Relaxed structures: K2NaLiZn2Te4

In K2NaLiZn2Te4, every Te atom was replaced by S or Se. Each began in the structure of K2NaLiZn2Te4, and the atoms and the lattice relaxed within its symmetry.

K2NaLiZn2Te4 (C222), relaxed in LDA (VASP):
{"group": "C222", "cell": {"a": 6.175, "b": 14.483, "c": 6.168}, "sites": [["K", "4k", 0.25, 0.25, 0.7457], ["Li", "2a", 0, 0, 0], ["Na", "2c", 0, 0.5, 0.5], ["Te", "8l", 0.2385, 0.1137, 0.2383], ["Zn", "2b", 0, 0.5, 0], ["Zn", "2d", 0, 0, 0.5]]}

K2NaLiZn2Te4 (C222), relaxed in WC (SIESTA):
{"group": "C222", "cell": {"a": 6.239, "b": 14.705, "c": 6.225}, "sites": [["K", "4k", 0.25, 0.25, 0.7462], ["Li", "2a", 0, 0, 0], ["Na", "2c", 0, 0.5, 0.5], ["Te", "8l", 0.2383, 0.114, 0.2383], ["Zn", "2b", 0, 0.5, 0], ["Zn", "2d", 0, 0, 0.5]]}

K2NaLiZn2S4 (C222), relaxed in PBEsol (our DFT code):
{"group": "C222", "cell": {"a": 5.69, "b": 13.133, "c": 5.692}, "sites": [["K", "4k", 0.25, 0.25, 0.7462], ["Li", "2c", 0, 0.5, 0.5], ["Na", "2a", 0, 0, 0], ["S", "8l", 0.2358, 0.3956, 0.264], ["Zn", "2b", 0, 0.5, 0], ["Zn", "2d", 0, 0, 0.5]]}

K2NaLiZn2S4 (C222), relaxed in LDA (VASP):
{"group": "C222", "cell": {"a": 5.6, "b": 12.845, "c": 5.601}, "sites": [["K", "4k", 0.25, 0.25, 0.7521], ["Li", "2a", 0, 0, 0], ["Na", "2c", 0, 0.5, 0.5], ["S", "8l", 0.236, 0.1067, 0.2363], ["Zn", "2b", 0, 0.5, 0], ["Zn", "2d", 0, 0, 0.5]]}

K2NaLiZn2S4 (C222), relaxed in WC (SIESTA):
{"group": "C222", "cell": {"a": 5.689, "b": 12.984, "c": 5.691}, "sites": [["K", "4k", 0.25, 0.25, 0.7466], ["Li", "2c", 0, 0.5, 0.5], ["Na", "2a", 0, 0, 0], ["S", "8l", 0.2361, 0.3932, 0.2636], ["Zn", "2b", 0, 0.5, 0], ["Zn", "2d", 0, 0, 0.5]]}

K2NaLiZn2Se4 (C222), relaxed in PBEsol (our DFT code):
{"group": "C222", "cell": {"a": 5.906, "b": 13.684, "c": 5.904}, "sites": [["K", "4k", 0.25, 0.25, 0.75], ["Li", "2a", 0, 0, 0], ["Na", "2c", 0, 0.5, 0.5], ["Se", "8l", 0.2367, 0.1084, 0.2369], ["Zn", "2b", 0, 0.5, 0], ["Zn", "2d", 0, 0, 0.5]]}

K2NaLiZn2Se4 (C222), relaxed in LDA (VASP):
{"group": "C222", "cell": {"a": 5.812, "b": 13.406, "c": 5.809}, "sites": [["K", "4k", 0.25, 0.25, 0.749], ["Li", "2a", 0, 0, 0], ["Na", "2c", 0, 0.5, 0.5], ["Se", "8l", 0.237, 0.1106, 0.2371], ["Zn", "2b", 0, 0.5, 0], ["Zn", "2d", 0, 0, 0.5]]}

K2NaLiZn2Se4 (C222), relaxed in WC (SIESTA):
{"group": "C222", "cell": {"a": 5.901, "b": 13.555, "c": 5.908}, "sites": [["K", "4k", 0.25, 0.25, 0.751], ["Li", "2a", 0, 0, 0], ["Na", "2c", 0, 0.5, 0.5], ["Se", "8l", 0.237, 0.1108, 0.2373], ["Zn", "2b", 0, 0.5, 0], ["Zn", "2d", 0, 0, 0.5]]}

K2NaLiZn2Se4 (C222), held on the lattice of K2NaLiZn2Te4, relaxed in r2SCAN (our DFT code):
{"group": "C222", "cell": {"a": 6.339, "b": 15.0, "c": 6.334}, "sites": [["K", "4k", 0.25, 0.25, 0.7669], ["Li", "2a", 0, 0, 0], ["Na", "2c", 0, 0.5, 0.5], ["Se", "8l", 0.2381, 0.094, 0.2374], ["Zn", "2b", 0, 0.5, 0], ["Zn", "2d", 0, 0, 0.5]]}

K2NaLiZn2Se4 (C222), held on the lattice of K2NaLiZn2Te4, relaxed in PBEsol (our DFT code):
{"group": "C222", "cell": {"a": 6.275, "b": 14.73, "c": 6.269}, "sites": [["K", "4k", 0.25, 0.25, 0.7663], ["Li", "2a", 0, 0, 0], ["Na", "2c", 0, 0.5, 0.5], ["Se", "8l", 0.2373, 0.0961, 0.2366], ["Zn", "2b", 0, 0.5, 0], ["Zn", "2d", 0, 0, 0.5]]}

K2NaLiZn2Se4 (C222), held on the lattice of K2NaLiZn2Te4, relaxed in LDA (VASP):
{"group": "C222", "cell": {"a": 6.175, "b": 14.484, "c": 6.167}, "sites": [["K", "4k", 0.25, 0.25, 0.7666], ["Li", "2a", 0, 0, 0], ["Na", "2c", 0, 0.5, 0.5], ["Se", "8l", 0.2375, 0.098, 0.2369], ["Zn", "2b", 0, 0.5, 0], ["Zn", "2d", 0, 0, 0.5]]}

K2NaLiZn2Se4 (C222), held on the lattice of K2NaLiZn2Te4, relaxed in WC (SIESTA):
{"group": "C222", "cell": {"a": 6.239, "b": 14.706, "c": 6.225}, "sites": [["K", "4k", 0.25, 0.25, 0.7651], ["Li", "2a", 0, 0, 0], ["Na", "2c", 0, 0.5, 0.5], ["Se", "8l", 0.2376, 0.0989, 0.2373], ["Zn", "2b", 0, 0.5, 0], ["Zn", "2d", 0, 0, 0.5]]}
